Relaxed structures: Hg2Mg3S4Se

In Hg2Mg3S4Se, every Mg atom was replaced by Cd or Pb. Each began in the structure of Hg2Mg3S4Se, and the atoms and the lattice relaxed within its symmetry.

Hg2Mg3S4Se (I-4m2), relaxed in HSE06 (VASP):
{"group": "I-4m2", "cell": {"a": 4.135, "c": 28.821}, "sites": [["Hg", "4e", 0, 0, 0.0987], ["Mg", "2b", 0, 0, 0.5], ["Mg", "4e", 0, 0, 0.3024], ["S", "4f", 0, 0.5, 0.0461], ["S", "4f", 0, 0.5, 0.6513], ["Se", "2c", 0, 0.5, 0.25]]}

Hg2Cd3S4Se (I-4m2), relaxed in HSE06 (VASP):
{"group": "I-4m2", "cell": {"a": 4.215, "c": 29.751}, "sites": [["Cd", "2b", 0, 0, 0.5], ["Cd", "4e", 0, 0, 0.3036], ["Hg", "4e", 0, 0, 0.0981], ["S", "4f", 0, 0.5, 0.0486], ["S", "4f", 0, 0.5, 0.6476], ["Se", "2c", 0, 0.5, 0.25]]}

Hg2Cd3S4Se (I-4m2), relaxed in PBEsol (VASP):
{"group": "I-4m2", "cell": {"a": 4.185, "c": 29.404}, "sites": [["Cd", "2b", 0, 0, 0.5], ["Cd", "4e", 0, 0, 0.3037], ["Hg", "4e", 0, 0, 0.098], ["S", "4f", 0, 0.5, 0.0484], ["S", "4f", 0, 0.5, 0.6478], ["Se", "2c", 0, 0.5, 0.25]]}

Hg2Cd3S4Se (I-4m2), relaxed in r2SCAN (VASP):
{"group": "I-4m2", "cell": {"a": 4.221, "c": 29.639}, "sites": [["Cd", "2b", 0, 0, 0.5], ["Cd", "4e", 0, 0, 0.3036], ["Hg", "4e", 0, 0, 0.0981], ["S", "4f", 0, 0.5, 0.0484], ["S", "4f", 0, 0.5, 0.6479], ["Se", "2c", 0, 0.5, 0.25]]}

Hg2Pb3S4Se (I-4m2), unstable to distortion according to a learned potential, relaxed in PBEsol (VASP):
{"group": "I-4m2", "cell": {"a": 4.396, "c": 32.495}, "sites": [["Hg", "4e", 0, 0, 0.0955], ["Pb", "2b", 0, 0, 0.5], ["Pb", "4e", 0, 0, 0.3093], ["S", "4f", 0, 0.5, 0.0544], ["S", "4f", 0, 0.5, 0.6369], ["Se", "2c", 0, 0.5, 0.25]]}

Hg2Pb3S4Se (I-4m2), unstable to distortion according to a learned potential, relaxed in r2SCAN (VASP):
{"group": "I-4m2", "cell": {"a": 4.446, "c": 32.664}, "sites": [["Hg", "4e", 0, 0, 0.0955], ["Pb", "2b", 0, 0, 0.5], ["Pb", "4e", 0, 0, 0.3093], ["S", "4f", 0, 0.5, 0.0543], ["S", "4f", 0, 0.5, 0.6369], ["Se", "2c", 0, 0.5, 0.25]]}

Hg2Cd3S4Se (I-4m2), held on the lattice of Hg2Mg3S4Se, relaxed in HSE06 (VASP):
{"group": "I-4m2", "cell": {"a": 4.135, "c": 28.82}, "sites": [["Cd", "2b", 0, 0, 0.5], ["Cd", "4e", 0, 0, 0.3038], ["Hg", "4e", 0, 0, 0.098], ["S", "4f", 0, 0.5, 0.0485], ["S", "4f", 0, 0.5, 0.6476], ["Se", "2c", 0, 0.5, 0.25]]}

Hg2Cd3S4Se (I-4m2), held on the lattice of Hg2Mg3S4Se, relaxed in PBEsol (VASP):
{"group": "I-4m2", "cell": {"a": 4.131, "c": 28.52}, "sites": [["Cd", "2b", 0, 0, 0.5], ["Cd", "4e", 0, 0, 0.3038], ["Hg", "4e", 0, 0, 0.098], ["S", "4f", 0, 0.5, 0.0483], ["S", "4f", 0, 0.5, 0.6477], ["Se", "2c", 0, 0.5, 0.25]]}

Hg2Cd3S4Se (I-4m2), held on the lattice of Hg2Mg3S4Se, relaxed in r2SCAN (VASP):
{"group": "I-4m2", "cell": {"a": 4.139, "c": 28.748}, "sites": [["Cd", "2b", 0, 0, 0.5], ["Cd", "4e", 0, 0, 0.3038], ["Hg", "4e", 0, 0, 0.098], ["S", "4f", 0, 0.5, 0.0483], ["S", "4f", 0, 0.5, 0.6478], ["Se", "2c", 0, 0.5, 0.25]]}
